Relaxed structures: Ca3Mg4

One point defect at a time was put into Ca3Mg4: Ca vacancy; Ca interstitial. The perfect cell has 28 atoms. Its lattice was held, and the atoms relaxed.

Ca3Mg4 (P63/m), relaxed in r2SCAN+D3(BJ)-ATM:
{"group": "P6_3/m", "cell": {"a": 9.446, "c": 5.418}, "sites": [["Ca", "6h", 0.0914, 0.4505, 0.25], ["Mg", "2d", "1/3", "2/3", 0.75], ["Mg", "6h", 0.046, 0.2173, 0.75]]}

A neutral Ca vacancy in Ca3Mg4 (P63/m), 28-atom cell, relaxed in r2SCAN:
27
Lattice="9.5165 0 0 -4.7583 8.2416 0 0 0 10.906" pbc="T T T"
Mg 0.912 1.962 1.363
Ca 6.862 2.719 1.363
Ca 3.506 4.59 1.363
Mg -0.161 5.066 1.363
Mg -2.925 6.956 1.363
Mg 3.591 7.937 1.363
Ca 0.735 7.619 3.548
Mg 1.878 0.43 4.051
Mg 8.289 1.396 4.122
Mg 4.618 2.725 4.096
Ca -2.319 5.203 4.128
Ca 1.213 3.816 4.214
Mg 4.082 6.504 4.154
Ca 3.887 0.677 6.816
Mg 0.569 1.702 6.816
Ca 6.942 2.898 6.816
Ca 3.555 4.477 6.816
Mg -0.029 5.639 6.816
Mg -3.59 6.87 6.816
Mg 2.642 7.75 6.816
Ca 1.213 3.816 9.419
Mg 8.289 1.396 9.51
Mg 4.618 2.725 9.536
Ca -2.319 5.203 9.504
Mg 4.082 6.504 9.479
Mg 1.878 0.43 9.582
Ca 0.735 7.619 10.085

A neutral Ca vacancy in Ca3Mg4 (P63/m), 28-atom cell, relaxed in PBEsol:
27
Lattice="9.3814 0 0 -4.6907 8.1245 0 0 0 10.879" pbc="T T T"
Mg 0.951 1.935 1.36
Ca 6.756 2.654 1.36
Ca 3.483 4.504 1.36
Mg -0.145 4.984 1.36
Mg -2.794 6.897 1.36
Mg 3.546 7.808 1.36
Ca 0.692 7.526 3.506
Mg 1.867 0.43 4.062
Mg 8.151 1.397 4.126
Mg 4.553 2.691 4.095
Ca -2.291 5.121 4.097
Ca 1.203 3.788 4.176
Mg 3.98 6.374 4.151
Ca 3.859 0.643 6.799
Mg 0.597 1.75 6.799
Ca 6.83 2.885 6.799
Ca 3.471 4.381 6.799
Mg -0.046 5.508 6.799
Mg -3.538 6.751 6.799
Mg 2.579 7.642 6.799
Ca 1.203 3.788 9.423
Mg 3.98 6.374 9.448
Mg 1.867 0.43 9.537
Mg 8.151 1.397 9.472
Mg 4.553 2.691 9.504
Ca -2.291 5.121 9.502
Ca 0.692 7.526 10.093

A neutral Ca vacancy in Ca3Mg4 (P63/m), 28-atom cell, relaxed in r2SCAN+D3(BJ)-ATM:
27
Lattice="9.4459 0 0 -4.7229 8.1804 0 0 0 10.8364" pbc="T T T"
Mg 0.913 1.947 1.355
Ca 6.808 2.699 1.355
Ca 3.48 4.547 1.355
Mg -0.157 5.026 1.355
Mg -2.894 6.904 1.355
Mg 3.562 7.873 1.355
Ca 0.719 7.567 3.515
Mg 1.87 0.428 4.027
Mg 8.223 1.391 4.098
Mg 4.582 2.702 4.067
Ca -2.302 5.157 4.1
Mg 4.049 6.45 4.127
Ca 1.21 3.796 4.185
Ca 3.868 0.667 6.773
Mg 0.57 1.7 6.773
Ca 6.889 2.887 6.773
Ca 3.519 4.438 6.773
Mg -0.034 5.593 6.773
Mg -3.558 6.814 6.773
Mg 2.619 7.693 6.773
Mg 8.223 1.391 9.448
Ca 1.21 3.796 9.36
Ca -2.302 5.157 9.446
Mg 4.049 6.45 9.419
Mg 1.87 0.428 9.519
Mg 4.582 2.702 9.478
Ca 0.719 7.567 10.03

A neutral Ca interstitial in Ca3Mg4 (P63/m), 28-atom cell, relaxed in r2SCAN:
29
Lattice="9.5165 0 0 -4.7583 8.2416 0 0 0 10.906" pbc="T T T"
Mg 7.574 0.164 1.119
Ca 4.015 1.323 1.203
Mg 0.738 2.027 1.403
Ca -3.582 6.988 1.489
Mg -0.411 5.848 1.569
Ca 7.164 3.25 1.849
Ca 2.826 5.181 1.776
Ca 0.979 7.889 3.93
Mg 8.956 0.765 4.016
Mg 2.382 0.943 4.066
Mg 4.538 3.189 4.108
Ca 0.897 3.906 4.152
Ca -2.288 5.903 4.679
Mg 3.791 6.167 4.673
Ca 7.329 2.691 6.221
Ca 3.973 0.535 6.884
Mg 1.058 2.25 6.905
Mg 0.506 5.482 6.888
Mg -4.028 7.544 6.957
Mg 2.532 7.759 7.07
Ca 3.928 4.316 7.263
Ca -2.137 5.282 9.036
Mg 5.88 2.07 9.139
Mg -0.828 1.456 9.38
Mg 2.061 0.479 9.556
Mg 4.028 6.728 9.617
Ca 1.437 3.832 9.754
Ca 0.764 7.279 9.816
Mg 4.792 4.16 10.611

A neutral Ca interstitial in Ca3Mg4 (P63/m), 28-atom cell, relaxed in PBEsol:
29
Lattice="9.3814 0 0 -4.6907 8.1245 0 0 0 10.879" pbc="T T T"
Mg 7.428 0.158 1.129
Ca 3.971 1.291 1.204
Mg 0.73 2.055 1.401
Mg -0.4 5.766 1.544
Ca -3.544 6.91 1.494
Ca 2.77 5.093 1.776
Ca 7.053 3.21 1.903
Ca 0.967 7.758 3.922
Mg 8.778 0.819 4.008
Mg 2.338 0.896 4.037
Mg 4.475 3.118 4.105
Ca 0.899 3.854 4.174
Ca -2.211 5.795 4.631
Mg 3.794 6.087 4.611
Ca 7.192 2.686 6.233
Ca 3.914 0.506 6.827
Mg 1.024 2.191 6.905
Mg 0.469 5.389 6.89
Mg -3.906 7.354 6.936
Mg 2.516 7.657 7.025
Ca 3.866 4.275 7.217
Mg 5.675 2.037 9.068
Ca -2.082 5.161 9.056
Mg -0.872 1.523 9.402
Mg 2.058 0.458 9.528
Mg 3.989 6.662 9.585
Ca 1.489 3.77 9.713
Ca 0.761 7.165 9.762
Mg 4.755 4.123 10.631

A neutral Ca interstitial in Ca3Mg4 (P63/m), 28-atom cell, relaxed in r2SCAN+D3(BJ)-ATM:
29
Lattice="9.4459 0 0 -4.7229 8.1804 0 0 0 10.8364" pbc="T T T"
Mg 7.505 0.157 1.115
Ca 3.99 1.302 1.201
Mg 0.734 2.016 1.391
Ca -3.564 6.937 1.482
Mg -0.409 5.808 1.554
Ca 7.115 3.225 1.836
Ca 2.802 5.135 1.769
Ca 0.967 7.83 3.91
Mg 8.879 0.767 3.996
Mg 2.358 0.935 4.039
Mg 4.509 3.164 4.079
Ca 0.891 3.878 4.125
Ca -2.27 5.855 4.639
Mg 3.764 6.121 4.644
Ca 7.269 2.688 6.184
Ca 3.945 0.537 6.832
Mg 0.508 5.447 6.837
Mg 1.039 2.229 6.861
Mg -3.985 7.474 6.915
Mg 2.521 7.716 7.025
Ca 3.895 4.279 7.215
Ca -2.113 5.234 8.982
Mg 5.83 2.049 9.078
Mg -0.821 1.454 9.335
Mg 2.057 0.476 9.494
Mg 3.996 6.678 9.552
Ca 1.437 3.806 9.688
Ca 0.754 7.224 9.747
Mg 4.759 4.126 10.549
